Relaxed structures: Ca2MgPdZn

Films of Ca2MgPdZn with (100) faces were cut to different thicknesses. Each has the bulk's composition, and bare surfaces. Indices refer to the conventional cell of the ordered crystal (Imm2). The in-plane lattice was held at the bulk's, and all atoms relaxed.

The (100) surface of Ca2MgPdZn (Imm2), 4.4 Å film, relaxed in PBEsol (VASP):
10
Lattice="6.0119 0 0 0 8.8827 0 0 0 15.1768" pbc="T T F"
Mg 3.082 4.441 6.204
Ca 5.912 2.349 6.441
Ca 5.912 6.534 6.441
Zn 1.861 0 6.743
Pd 4.274 0 7.217
Pd 1.268 4.441 7.96
Zn 4.867 4.441 8.434
Ca 2.906 2.093 8.736
Ca 2.906 6.79 8.736
Mg 0.076 0 8.973

The (100) surface of Ca2MgPdZn (Imm2), 6.5 Å film, relaxed in PBEsol (VASP):
15
Lattice="6.0119 0 0 0 8.8827 0 0 0 17.3536" pbc="T T F"
Zn 1.841 0 6.454
Ca 5.944 2.52 6.509
Mg 2.916 4.441 6.545
Ca 5.944 6.363 6.509
Pd 4.349 0 6.703
Mg 0.022 0 8.677
Ca 3.047 1.801 8.677
Pd 1.259 4.441 8.677
Zn 4.744 4.441 8.677
Ca 3.047 7.081 8.677
Pd 4.349 0 10.651
Ca 5.944 2.52 10.845
Mg 2.916 4.441 10.808
Ca 5.944 6.363 10.845
Zn 1.841 0 10.899

The (100) surface of Ca2MgPdZn (Imm2), 8.7 Å film, relaxed in PBEsol (VASP):
20
Lattice="6.0119 0 0 0 8.8827 0 0 0 19.5304" pbc="T T F"
Zn 1.862 0 6.489
Ca 5.946 2.475 6.472
Mg 2.913 4.441 6.464
Ca 5.946 6.408 6.472
Pd 4.353 0 6.788
Pd 1.271 4.441 8.511
Zn 4.76 4.441 8.56
Ca 3.035 1.797 8.703
Ca 3.035 7.086 8.703
Mg 5.956 0 8.809
Mg 2.95 4.441 10.722
Ca 0.029 2.645 10.828
Ca 0.029 6.238 10.828
Zn 1.754 0 10.97
Pd 4.277 0 11.019
Pd 1.347 4.441 12.743
Zn 4.868 4.441 13.041
Mg 5.919 0 13.067
Ca 2.94 1.967 13.058
Ca 2.94 6.916 13.058
